Crystal record: Ag2Al2Se3Te (C2)

Ag2Al2Se3Te was modelled from Cu2In2Se3Te (C2; itself made from CuInSe2 by substitution) by replacing In by Al, then replacing Cu by Ag.

The geometry is from PBE (GPAW, 550 eV cutoff) under symmetry constraints. Single-point runs followed with the hybrid HSE06 (VASP). Values from the machine-learned potential PET-MAD-S 1.6+D3(BJ) follow a separate relaxation.

Computing times, on virtual CPUs of a shared server
Method | k-points | One run
PBE (GPAW) | 5×5×5 | 6 min on 2 CPUs
mBJ (VASP) | 5×5×5 | not given
HSE06 (VASP) | 3×3×3 | not given
PET-MAD-S 1.6+D3(BJ) | n/a | under 1 s on 1 CPU
One run is the wall time to compute the 8-atom cell from scratch, at fixed geometry with those k-points, plus any analysis of its bands, orbitals and charges, which differs between methods.

Spin-orbit coupling is left out of the properties listed below, though the crystal holds Te.

The crystal is monoclinic (C2). Its primitive cell in POSCAR format:
Ag2Al2Se3Te
1.0
6.414 -3.0406 -0.1581
6.414 3.0406 -0.1581
-2.7117 0 5.5518
Ag Se Al Te
2 3 2 1
Direct
0.7567 0.9831 0.6292
0.0169 0.2433 0.3708
0.8707 0.6292 0.2134
0.3708 0.1293 0.7866
0.1535 0.8465 0
0.2357 0.5052 0.11
0.4948 0.7643 0.89
0.6009 0.3991 0.5

Property | Method and value
Band gap (eV) | PBE gives 1.03, HSE06 gives 2.03
Formation energy (eV/atom) | PBE gives −0.544, PET-MAD-S 1.6+D3(BJ) gives −0.634
Volume per atom (Å³) | PBE gives 26.74, PET-MAD-S 1.6+D3(BJ) gives 25.57
Bulk modulus (GPa) | PET-MAD-S 1.6+D3(BJ) gives 54
Harmonic-mean electron mass (m_e) | PBE gives 0.119
Harmonic-mean hole mass (m_e) | PBE gives 0.31

In PBE the gap is direct; the valence edge is mainly Ag d and Se p; the conduction edge is mainly Ag s, Se s and Al s.

At 0 K, PET-MAD-S 1.6+D3(BJ) finds no imaginary vibration in a supercell of 64 atoms.